Crystal record: WVS4 (R3m)

WVS4 was modelled from WMoS4 (R3m; itself made from WS2 by substitution) by replacing Mo by V.

Method
We optimised the atoms and lattice with plane-wave PBE+D3(BJ) in VASP, keeping the symmetry.

Computing times, on virtual CPUs of a shared server
Method | k-points | One run
PBE+D3(BJ) (VASP) | 12×12×12 | 3.7 min on 6 CPUs
One run is the wall time to compute the 6-atom cell from scratch, at fixed geometry with those k-points, plus any analysis of its bands, orbitals and charges, which differs between methods.

The density of states is a broadened average over interpolated bands, and can be 20% or more from the value at the Fermi level itself. The formation energy's elemental references include the S8 molecule. The spins were started parallel, and another order may lie lower.

Structure
data_WVS4
_symmetry_space_group_name_H-M 'R3m'
_symmetry_Int_Tables_number 160
_cell_length_a 3.15
_cell_length_b 3.15
_cell_length_c 35.131
_cell_angle_alpha 90
_cell_angle_beta 90
_cell_angle_gamma 120
loop_
_atom_site_label
_atom_site_fract_x
_atom_site_fract_y
_atom_site_fract_z
S1 0 0 0.7089
S2 0 0 0.6249
S3 0 0 0.2119
S4 0 0 0.1224
V1 0 0 0.0001
W1 0 0 0.5004

Properties
Property | PBE+D3(BJ)
Formation energy (eV/atom) | −0.971
Spin moment per atom (μB) | 0.11
Volume per atom (Å³) | 16.77
Density of states at E_F (states/eV per atom) | 0.34

It has no band gap in PBE+D3(BJ), and the states at the Fermi level are mainly V d.